Relaxed structures: CdCr2Se4

One point defect at a time was put into CdCr2Se4: Cr vacancy; Cd-on-Cr antisite; Se interstitial. The perfect cell has 28 atoms. Its lattice was held, and the atoms relaxed.

CdCr2Se4 (Fd-3m), spin-polarized, relaxed in PBEsol (VASP):
{"group": "Fd-3m", "origin": 2, "cell": {"a": 10.686}, "sites": [["Cd", "8a", 0.125, 0.125, 0.125], ["Cr", "16d", 0, 0, 0.5], ["Se", "32e", 0.0155, 0.0155, 0.7345]]}

A neutral Cr vacancy in CdCr2Se4 (Fd-3m), 28-atom cell, spin-polarized, relaxed in PBEsol (VASP):
{"group": "P2/m", "cell": {"a": 7.556, "b": 7.556, "c": 10.685, "beta": 90.0}, "sites": [["Cd", "2m", 0.2584, 0, 0.6215], ["Cd", "2n", 0.2448, 0.5, 0.8799], ["Cr", "1a", 0, 0, 0], ["Cr", "1d", 0.5, 0, 0], ["Cr", "1h", 0.5, 0.5, 0.5], ["Cr", "4o", 0.2464, 0.2542, 0.2548], ["Se", "2m", 0.0274, 0, 0.2373], ["Se", "2m", 0.4652, 0, 0.2329], ["Se", "2n", 0.036, 0.5, 0.2574], ["Se", "2n", 0.4721, 0.5, 0.2646], ["Se", "4o", 0.2508, 0.2173, 0.0173], ["Se", "4o", 0.2599, 0.2795, 0.4806]]}

A neutral Cd-on-Cr antisite in CdCr2Se4 (Fd-3m), 28-atom cell, spin-polarized, relaxed in PBEsol (VASP):
{"group": "P2/m", "cell": {"a": 7.556, "b": 7.556, "c": 10.685, "beta": 90.0}, "sites": [["Cd", "1f", 0, 0.5, 0.5], ["Cd", "2m", 0.2481, 0, 0.6269], ["Cd", "2n", 0.2468, 0.5, 0.8798], ["Cr", "1a", 0, 0, 0], ["Cr", "1d", 0.5, 0, 0], ["Cr", "1h", 0.5, 0.5, 0.5], ["Cr", "4o", 0.2563, 0.2493, 0.2467], ["Se", "2m", 0.0348, 0, 0.2344], ["Se", "2m", 0.474, 0, 0.2311], ["Se", "2n", 0.0445, 0.5, 0.2428], ["Se", "2n", 0.4755, 0.5, 0.2642], ["Se", "4o", 0.2522, 0.2158, 0.0137], ["Se", "4o", 0.2692, 0.2678, 0.4777]]}

A neutral Se interstitial in CdCr2Se4 (Fd-3m), 28-atom cell, spin-polarized, relaxed in PBEsol (VASP):
29
Lattice="-5.343 0 -5.343 -5.343 0 5.343 0 10.6855 0" pbc="T T T"
Se -6.513 1.169 -4.135
Cr -4.012 1.252 -3.989
Cr -6.571 9.343 -4.023
Se -4.01 3.695 -3.798
Se -6.733 6.824 -3.748
Cd -2.874 8.175 -2.384
Se -6.82 9.218 -1.583
Se -3.834 1.443 -1.478
Se -1.564 3.807 -1.475
Cr -9.295 9.385 -1.381
Cr -1.328 1.321 -1.285
Cr -4.068 3.932 -1.278
Se -9.503 1.189 -1.157
Cr -6.756 6.705 -1.199
Se -6.559 4.14 -1.146
Se -4.225 6.421 -1.125
Cd -5.366 10.674 -0.003
Se -6.056 7.741 1.147
Se -9.457 9.482 1.128
Se -4.319 4.26 1.23
Se -7.767 6.046 1.151
Cr -3.861 6.753 1.315
Cr -6.812 3.848 1.356
Se -3.679 9.298 1.465
Se -6.857 1.392 1.554
Cd -2.735 2.728 2.62
Se -3.894 6.89 3.763
Se -6.447 9.53 4.201
Cd -5.362 5.338 5.291
